Relaxed structures: Hf2VC3

The V and Hf atoms of Hf2VC3 were arranged in different patterns on the sites that they share. All patterns used one cell of 12 atoms with 6 of these sites, and the atoms and the lattice relaxed.

Hf2VC3 (P2/m), relaxed in PBEsol (GPAW):
{"group": "P2/m", "cell": {"a": 5.472, "b": 3.174, "c": 7.739, "beta": 90.19}, "sites": [["C", "1c", 0, 0, 0.5], ["C", "1h", 0.5, 0.5, 0.5], ["C", "2m", 0.3238, 0, 0.1784], ["C", "2n", 0.1569, 0.5, 0.8269], ["Hf", "1a", 0, 0, 0], ["Hf", "1e", 0.5, 0.5, 0], ["Hf", "2m", 0.3307, 0, 0.6624], ["V", "2n", 0.1654, 0.5, 0.3399]]}

Hf2VC3 (P21/m), relaxed in PBE (VASP):
{"group": "P2_1/m", "cell": {"a": 5.504, "b": 3.184, "c": 7.775, "beta": 90.1}, "sites": [["C", "2e", 0.0744, 0.25, 0.8217], ["C", "2e", 0.2283, 0.75, 0.4963], ["C", "2e", 0.4077, 0.25, 0.1729], ["Hf", "2e", 0.2475, 0.75, 0.9983], ["Hf", "2e", 0.4153, 0.25, 0.6614], ["V", "2e", 0.0783, 0.25, 0.3394]]}

Hf2VC3 (P21/m), relaxed in PBEsol (GPAW):
{"group": "P2_1/m", "cell": {"a": 5.468, "b": 3.164, "c": 7.727, "beta": 90.11}, "sites": [["C", "2e", 0.0735, 0.25, 0.8212], ["C", "2e", 0.2278, 0.75, 0.4956], ["C", "2e", 0.4068, 0.25, 0.1734], ["Hf", "2e", 0.2476, 0.75, 0.9976], ["Hf", "2e", 0.4148, 0.25, 0.6609], ["V", "2e", 0.0796, 0.25, 0.3385]]}

Hf2VC3 (C2/m), relaxed in r2SCAN (VASP):
{"group": "C2/m", "cell": {"a": 5.499, "b": 3.173, "c": 7.729, "beta": 90.01}, "sites": [["C", "2b", 0, 0.5, 0], ["C", "4i", 0.1666, 0, 0.6493], ["Hf", "4i", 0.1666, 0, 0.1758], ["V", "2d", 0, 0.5, 0.5]]}

Hf2VC3 (C2/m), relaxed in PBE (VASP):
{"group": "C2/m", "cell": {"a": 5.515, "b": 3.182, "c": 7.75, "beta": 90.0}, "sites": [["C", "2b", 0, 0.5, 0], ["C", "4i", 0.1666, 0, 0.6488], ["Hf", "4i", 0.1666, 0, 0.176], ["V", "2d", 0, 0.5, 0.5]]}

Hf2VC3 (C2/m), relaxed in PBEsol (GPAW):
{"group": "C2/m", "cell": {"a": 5.481, "b": 3.163, "c": 7.701, "beta": 90.0}, "sites": [["C", "2b", 0, 0.5, 0], ["C", "4i", 0.1666, 0, 0.648], ["Hf", "4i", "1/6", 0, 0.1762], ["V", "2d", 0, 0.5, 0.5]]}
